Computed properties of Ti2Sb2TeSe (Imm2)

Ti2Sb2TeSe was modelled from TiSbTe (Immm) by replacing 50% of the Te by Se in an ordered pattern.

Method
r2SCAN: meta-GGA DFT (VASP), gave the structure
PBEsol: plane-wave DFT (VASP), relaxed for itself
PET-OMat-S: machine-learned potential, relaxed for itself

Computing times, on virtual CPUs of a shared Intel Xeon server
Method | k-points | One run
r2SCAN (VASP) | 11×11×11 | not given
r2SCAN (GPAW) | 11×11×11 | 12 min on 8 CPUs
PBEsol (VASP) | 11×11×11 | not given
r2SCAN+rVV10 (VASP) | 11×11×11 | not given
TASK (VASP) | 11×11×11 | not given
HSE06 (VASP) | 10×10×10 | not given
PET-OMat-S | n/a | under 1 s on 1 CPU
PBEsol+DMFT (w2dynamics) | 10×10×10 | not given
One run is the wall time to compute the 6-atom cell from scratch, at fixed geometry with those k-points, plus any analysis of its bands, orbitals and charges, which differs between methods. HSE06 (VASP) takes its exact exchange from every second k-point along each axis. DMFT's k-points and times are for primitive cells, which can have fewer atoms, and one run covers its bands and all the iterations of its loop.

The density of states is a broadened average over interpolated bands, and can be 20% or more from the value at the Fermi level itself. The k-mesh alone can make changes of about 3% in the density of states, so its trend here is hardly resolved.

Properties
Method | Formation energy (eV/atom) | Volume per atom (Å³) | Bulk modulus (GPa) | Density of states at E_F (states/eV per atom)
r2SCAN | −0.651 | 22.34 | n/a | 0.20
PBEsol | −0.628 | 21.43 | n/a | 0.20
PET-OMat-S | −0.542 | 22.36 | 69 | n/a

It has no band gap in r2SCAN, and the states at the Fermi level are mainly Ti d. It has none in HSE06 either. Dynamical mean-field theory (PBEsol+DMFT in w2dynamics; U = 3.7 eV and J = 0.57 eV on Ti d; a static U of 2 eV on Sb p and 3 eV on Se p and 2 eV on Te p) describes the paramagnet at 600 K. Such results depend on U and J, and some true Mott insulators stay metals. The paramagnet is a Fermi liquid. It has a mass enhancement of 1.1 and no large unscreened d moment.

Stability
At 0 K, PET-OMat-S finds no imaginary vibration in a supercell of 24 atoms.

Structure
The crystal is orthorhombic (Imm2). Its primitive cell in POSCAR format:
Ti2Sb2TeSe
1.0
-3.7007 0 0
0 -5.6578 0
1.8503 2.8289 6.4019
Ti Sb Se Te
2 2 1 1
Direct
0.3641 0.3641 0.7282
0.6292 0.6292 0.2583
0.0003 0.7537 0.0006
0.0003 0.2469 0.0006
0.716 0.216 0.432
0.2902 0.7902 0.5803